Relaxed structures: Sr2HfTiO6

A uniaxial stress strained Sr2HfTiO6 along [110]. Positive strain is tensile. Indices refer to the conventional cell of the ordered crystal (P4/mmm). On the cubic axes of the simpler crystal in which Ti and Hf aren't told apart, [110] is of the type <100>. The atoms and the rest of the lattice relaxed, so that the only stress is the imposed one.

Sr2HfTiO6 (P4/mmm), +0.5% uniaxial strain along [110], relaxed in PBEsol (GPAW):
{"group": "Cmmm", "cell": {"a": 7.988, "b": 8.036, "c": 4.029}, "sites": [["Hf", "2d", 0, 0, 0.5], ["O", "2a", 0, 0, 0], ["O", "2b", 0, 0.5, 0], ["O", "4h", 0.2426, 0.5, 0.5], ["O", "4j", 0, 0.257, 0.5], ["Sr", "4e", 0.25, 0.25, 0], ["Ti", "2c", 0, 0.5, 0.5]]}

Sr2HfTiO6 (P4/mmm), +1% uniaxial strain along [110], relaxed in PBEsol (GPAW):
{"group": "Cmmm", "cell": {"a": 7.98, "b": 8.076, "c": 4.025}, "sites": [["Hf", "2d", 0, 0, 0.5], ["O", "2a", 0, 0, 0], ["O", "2b", 0, 0.5, 0], ["O", "4h", 0.2425, 0.5, 0.5], ["O", "4j", 0, 0.2568, 0.5], ["Sr", "4e", 0.25, 0.25, 0], ["Ti", "2c", 0, 0.5, 0.5]]}

Sr2HfTiO6 (P4/mmm), +1.5% uniaxial strain along [110], relaxed in PBEsol (GPAW):
{"group": "Cmmm", "cell": {"a": 7.972, "b": 8.116, "c": 4.021}, "sites": [["Hf", "2d", 0, 0, 0.5], ["O", "2a", 0, 0, 0], ["O", "2b", 0, 0.5, 0], ["O", "4h", 0.2424, 0.5, 0.5], ["O", "4j", 0, 0.2566, 0.5], ["Sr", "4e", 0.25, 0.25, 0], ["Ti", "2c", 0, 0.5, 0.5]]}

Sr2HfTiO6 (P4/mmm), +1.5% uniaxial strain along [110], other dimensions held, relaxed in PBEsol (GPAW):
{"group": "Cmmm", "cell": {"a": 7.996, "b": 8.116, "c": 4.033}, "sites": [["Hf", "2d", 0, 0, 0.5], ["O", "2a", 0, 0, 0], ["O", "2b", 0, 0.5, 0], ["O", "4h", 0.2425, 0.5, 0.5], ["O", "4j", 0, 0.2566, 0.5], ["Sr", "4e", 0.25, 0.25, 0], ["Ti", "2c", 0, 0.5, 0.5]]}
